Relaxed structures: Ba4SbNbS8

In Ba4SbNbS8, every Ba atom was replaced by Ca or Sr. Each began in the structure of Ba4SbNbS8, and the atoms and the lattice relaxed within its symmetry.

Sr4SbNbS8 (C2/m), held on the lattice of Ba4SbNbS8, relaxed in PBE:
{"group": "C2/m", "cell": {"a": 16.595, "b": 4.963, "c": 10.044, "beta": 107.79}, "sites": [["Nb", "2a", 0, 0, 0], ["S", "2b", 0, 0.5, 0], ["S", "2d", 0, 0.5, 0.5], ["S", "4i", 0.045, 0, 0.2624], ["S", "4i", 0.153, 0, 0.0142], ["S", "4i", 0.1747, 0, 0.6219], ["Sb", "2c", 0, 0, 0.5], ["Sr", "4i", 0.1441, 0.5, 0.3647], ["Sr", "4i", 0.1501, 0.5, 0.8321]]}
